Relaxed structures: HfO2

Films of HfO2 with (100) faces were cut to different thicknesses. Each has the bulk's composition, and bare surfaces. The in-plane lattice was held at the bulk's, and all atoms relaxed.

HfO2 (C2/m), relaxed in r2SCAN (VASP):
{"group": "C2/m", "cell": {"a": 6.033, "b": 8.834, "c": 5.65, "beta": 121.22}, "sites": [["Hf", "2a", 0, 0, 0], ["Hf", "4h", 0, 0.182, 0.5], ["O", "4i", 0.1766, 0, 0.7697], ["O", "8j", 0.2048, 0.17, 0.2861]]}

HfO2 (C2/m), relaxed in PBEsol (Quantum ESPRESSO):
{"group": "C2/m", "cell": {"a": 6.055, "b": 8.844, "c": 5.658, "beta": 121.11}, "sites": [["Hf", "2a", 0, 0, 0], ["Hf", "4h", 0, 0.1819, 0.5], ["O", "4i", 0.1764, 0, 0.7694], ["O", "8j", 0.2044, 0.1702, 0.2858]]}

The (100) surface of HfO2 (C2/m), 5.2 Å film, relaxed in r2SCAN (VASP):
18
Lattice="5.6496 0 0 0 8.8343 0 0 0 17.6934" pbc="T T F"
O 2.565 2.896 6.682
O 5.217 4.417 6.668
O 2.565 5.938 6.682
Hf 1.482 4.417 7.416
Hf 4.193 2.897 7.72
Hf 4.193 5.938 7.72
O 0.529 3.011 8.675
O 3.368 4.417 8.693
O 0.529 5.823 8.675
O 1.312 0 9
O 4.151 1.406 9.018
O 4.151 7.428 9.018
Hf 0.487 1.521 9.973
Hf 0.487 7.314 9.973
Hf 3.198 0 10.277
O 5.113 0 11.026
O 2.115 1.521 11.012
O 2.115 7.313 11.012

The (100) surface of HfO2 (C2/m), 5.2 Å film, relaxed in PBEsol (Quantum ESPRESSO):
18
Lattice="5.658 0 0 0 8.8439 0 0 0 17.6934" pbc="T T F"
O 2.571 2.896 6.669
O 5.221 4.422 6.658
O 2.571 5.948 6.669
Hf 1.489 4.422 7.403
Hf 4.203 2.901 7.717
Hf 4.203 5.943 7.717
O 0.53 3.013 8.665
O 3.368 4.422 8.691
O 0.53 5.831 8.665
O 1.319 0 9.002
O 4.157 1.409 9.028
O 4.157 7.435 9.028
Hf 0.484 1.521 9.976
Hf 0.484 7.323 9.976
Hf 3.198 0 10.29
O 5.124 0 11.036
O 2.116 1.526 11.024
O 2.116 7.317 11.024

The (100) surface of HfO2 (C2/m), 7.7 Å film, relaxed in r2SCAN (VASP):
27
Lattice="5.6496 0 0 0 8.8343 0 0 0 20.2742" pbc="T T F"
O 5.267 4.417 6.649
O 2.604 2.916 6.65
O 2.604 5.919 6.65
Hf 1.518 4.417 7.447
Hf 4.24 2.901 7.67
Hf 4.24 5.933 7.67
O 0.553 2.93 8.626
O 0.553 5.904 8.626
O 3.423 4.417 8.651
O 4.092 1.464 9.055
O 4.092 7.37 9.055
O 1.271 0 9.224
Hf 3.12 0 10.137
Hf 0.295 1.625 10.137
Hf 0.295 7.209 10.137
O 4.969 0 11.05
O 2.148 1.464 11.219
O 2.148 7.37 11.219
O 0.037 2.93 11.649
O 2.817 4.417 11.623
O 0.037 5.904 11.649
Hf 2 2.901 12.604
Hf 2 5.933 12.604
Hf 4.722 4.417 12.828
O 3.636 2.916 13.624
O 0.973 4.417 13.625
O 3.636 5.919 13.624

The (100) surface of HfO2 (C2/m), 7.7 Å film, relaxed in PBEsol (Quantum ESPRESSO):
27
Lattice="5.658 0 0 0 8.8439 0 0 0 20.2742" pbc="T T F"
O 2.609 2.916 6.636
O 5.273 4.422 6.634
O 2.609 5.928 6.636
Hf 1.525 4.422 7.433
Hf 4.251 2.905 7.661
Hf 4.251 5.939 7.661
O 0.553 2.933 8.616
O 3.425 4.422 8.645
O 0.553 5.911 8.616
O 4.099 1.467 9.054
O 4.099 7.377 9.054
O 1.272 0 9.22
Hf 3.125 0 10.137
Hf 0.296 1.626 10.137
Hf 0.296 7.218 10.137
O 4.978 0 11.055
O 2.151 1.467 11.22
O 2.151 7.377 11.22
O 2.824 4.422 11.629
O 0.038 2.933 11.658
O 0.038 5.911 11.658
Hf 1.998 2.905 12.613
Hf 1.998 5.939 12.613
Hf 4.724 4.422 12.841
O 3.641 2.916 13.638
O 0.976 4.422 13.64
O 3.641 5.928 13.638

The (100) surface of HfO2 (C2/m), 10.3 Å film, relaxed in r2SCAN (VASP):
36
Lattice="5.6496 0 0 0 8.8343 0 0 0 22.8549" pbc="T T F"
O 2.595 2.912 6.656
O 5.246 4.417 6.658
O 2.595 5.922 6.656
Hf 1.505 4.417 7.433
Hf 4.223 2.898 7.689
Hf 4.223 5.936 7.689
O 0.547 2.941 8.624
O 0.547 5.894 8.624
O 3.405 4.417 8.667
O 4.11 1.444 9.056
O 4.11 7.391 9.056
O 1.309 0 9.222
Hf 0.333 1.612 10.107
Hf 0.333 7.222 10.107
Hf 3.144 0 10.204
O 5.01 0 11.044
O 2.163 1.526 11.195
O 2.163 7.308 11.195
O 5.637 2.891 11.659
O 5.637 5.943 11.659
O 2.789 4.417 11.811
Hf 1.817 2.805 12.748
Hf 4.656 4.417 12.651
Hf 1.817 6.029 12.748
O 0.841 4.417 13.633
O 3.69 2.974 13.799
O 3.69 5.861 13.799
O 4.395 0 14.188
O 1.603 1.477 14.231
O 1.603 7.358 14.231
Hf 3.577 1.519 15.166
Hf 3.577 7.315 15.166
Hf 0.645 0 15.422
O 2.553 0 16.197
O 5.205 1.505 16.199
O 5.205 7.329 16.199

The (100) surface of HfO2 (C2/m), 10.3 Å film, relaxed in PBEsol (Quantum ESPRESSO):
36
Lattice="5.658 0 0 0 8.8439 0 0 0 22.8549" pbc="T T F"
O 2.6 2.912 6.635
O 5.251 4.422 6.638
O 2.6 5.932 6.635
Hf 1.511 4.422 7.413
Hf 4.233 2.903 7.675
Hf 4.233 5.941 7.675
O 0.548 2.943 8.607
O 0.548 5.901 8.607
O 3.406 4.422 8.655
O 4.117 1.446 9.052
O 4.117 7.397 9.052
O 1.314 0 9.214
Hf 0.334 1.613 10.102
Hf 0.334 7.231 10.102
Hf 3.15 0 10.203
O 5.022 0 11.045
O 2.166 1.529 11.195
O 2.166 7.315 11.195
O 5.646 2.893 11.66
O 5.646 5.951 11.66
O 2.79 4.422 11.81
Hf 4.662 4.422 12.652
Hf 1.819 2.809 12.753
Hf 1.819 6.035 12.753
O 0.84 4.422 13.641
O 3.695 2.976 13.803
O 3.695 5.868 13.803
O 4.406 0 14.2
O 1.605 1.479 14.248
O 1.605 7.364 14.248
Hf 3.578 1.519 15.18
Hf 3.578 7.324 15.18
Hf 0.642 0 15.442
O 2.56 0 16.217
O 5.212 1.51 16.22
O 5.212 7.334 16.22
